Crystal record: Zn2SbBr (R3m)

This crystal was derived from Zn2AsBr (R3m; itself made from ZnS by substitution) by replacing As by Sb.

Method
Structure relaxed by PBE+D3(BJ) in a DFT program.

Computing times, on virtual CPUs of a shared Intel Xeon (Granite Rapids) server
Method | k-points | One run
PBE+D3(BJ) | 11×11×11 | 3.1 min on 1 CPU
HSEsol | 6×6×6 | 2.1 min on 4 CPUs
One run is the wall time to compute the 4-atom cell from scratch, at fixed geometry with those k-points, plus any analysis of its bands, orbitals and charges, which differs between methods.

A machine-learned potential finds that this structure, once disturbed, distorts and gains at least 11 meV per atom. The density of states is a broadened average over interpolated bands, and can be 20% or more from the value at the Fermi level itself. The formation energy's elemental references include the Br2 molecule.

Properties
Formation energy (eV/atom): PBE+D3(BJ) gives −0.210
Volume per atom (Å³): PBE+D3(BJ) gives 28.64
Density of states at E_F (states/eV per atom): PBE+D3(BJ) gives 0.14
Highest phonon at Γ (cm⁻¹): PBE+D3(BJ) gives 224

It has no band gap in PBE+D3(BJ).

Stability
At 0 K, PBE+D3(BJ) finds no imaginary vibration at the zone centre.

Structure
data_Zn2SbBr
_symmetry_space_group_name_H-M 'R3m'
_symmetry_Int_Tables_number 160
_cell_length_a 4.402
_cell_length_b 4.402
_cell_length_c 20.478
_cell_angle_alpha 90
_cell_angle_beta 90
_cell_angle_gamma 120
loop_
_atom_site_label
_atom_site_fract_x
_atom_site_fract_y
_atom_site_fract_z
Zn1 0 0 0.9811
Zn2 0 0 0.5105
Sb1 0 0 0.6345
Br1 0 0 0.124